Relaxed structures: KRbAgAlF6

One point defect at a time was put into KRbAgAlF6: F vacancy; K vacancy; Ag vacancy. The perfect cell has 40 atoms. Its lattice was held, and the atoms relaxed.

KRbAgAlF6 (F-43m), relaxed in PBEsol:
{"group": "F-43m", "cell": {"a": 8.423}, "sites": [["Ag", "4b", 0, 0, 0.5], ["Al", "4a", 0, 0, 0], ["F", "24f", 0, 0, 0.216], ["K", "4c", 0.25, 0.25, 0.25], ["Rb", "4d", 0.25, 0.25, 0.75]]}

A neutral F vacancy in KRbAgAlF6 (F-43m), 40-atom cell, spin-polarized, relaxed in PBEsol:
{"group": "Cmm2", "cell": {"a": 11.913, "b": 11.913, "c": 8.423}, "sites": [["Ag", "2a", 0, 0, 0.4997], ["Ag", "2b", 0, 0.5, 0.3841], ["Ag", "4c", 0.25, 0.25, 0], ["Al", "2a", 0, 0, 0.9932], ["Al", "2b", 0, 0.5, 0.0096], ["Al", "4c", 0.25, 0.25, 0.5007], ["F", "2a", 0, 0, 0.2113], ["F", "2a", 0, 0, 0.7792], ["F", "2b", 0, 0.5, 0.8012], ["F", "4c", 0.25, 0.25, 0.2848], ["F", "4c", 0.25, 0.25, 0.7187], ["F", "8f", 0.1051, 0.3938, 0.0348], ["F", "8f", 0.1078, 0.1083, 0.9958], ["F", "8f", 0.1382, 0.145, 0.5004], ["F", "8f", 0.1461, 0.3613, 0.5053], ["K", "4d", 0.2454, 0.5, 0.7311], ["K", "4e", 0, 0.2378, 0.2492], ["Rb", "4d", 0.2394, 0, 0.2525], ["Rb", "4e", 0, 0.2564, 0.7434]]}

A neutral K vacancy in KRbAgAlF6 (F-43m), 40-atom cell, spin-polarized, relaxed in PBEsol:
{"group": "P-43m", "cell": {"a": 8.423}, "sites": [["Ag", "4e", 0.241, 0.241, 0.241], ["Al", "4e", 0.2544, 0.2544, 0.7456], ["F", "12i", 0.0379, 0.2601, 0.7399], ["F", "12i", 0.2547, 0.2547, 0.5269], ["K", "3c", 0, 0.5, 0.5], ["Rb", "1b", 0.5, 0.5, 0.5], ["Rb", "3d", 0, 0, 0.5]]}

A neutral Ag vacancy in KRbAgAlF6 (F-43m), 40-atom cell, spin-polarized, relaxed in PBEsol:
39
Lattice="0 0 8.4234 8.4234 0 0 0 8.4234 0" pbc="T T T"
F 1.833 0.01 0.029
F 8.419 1.842 0.022
F 4.209 4.212 1.775
F 8.387 8.398 1.837
Rb 6.267 2.155 2.15
Rb 2.149 6.271 2.15
K 2.303 2.307 2.3
K 6.115 6.121 2.306
F 4.221 0 2.354
F 8.418 4.225 2.355
F 2.353 0.002 4.196
Al 4.207 0.001 4.21
F 6.061 0.002 4.224
Ag 8.419 0.001 4.21
F 4.207 1.778 4.21
F 8.421 2.357 4.195
F 1.774 4.212 4.209
F 6.643 4.213 4.209
Al 8.42 4.212 4.209
F 8.422 6.068 4.222
F 4.208 6.647 4.209
K 6.112 2.307 6.115
F 8.418 4.199 6.063
K 2.301 6.117 6.113
F 4.193 8.422 6.065
Rb 2.148 2.153 6.268
Rb 6.268 6.272 6.269
F 0.023 0.021 6.584
F 4.208 4.214 6.643
Ag 4.208 0.001 8.421
F 6.583 0 8.393
Al 8.42 0.001 8.422
F 4.211 2.357 8.419
F 2.356 4.21 8.421
Al 4.209 4.213 8.421
F 6.062 4.216 8.421
Ag 8.42 4.213 8.421
F 4.206 6.069 8.422
F 0.005 6.584 8.399
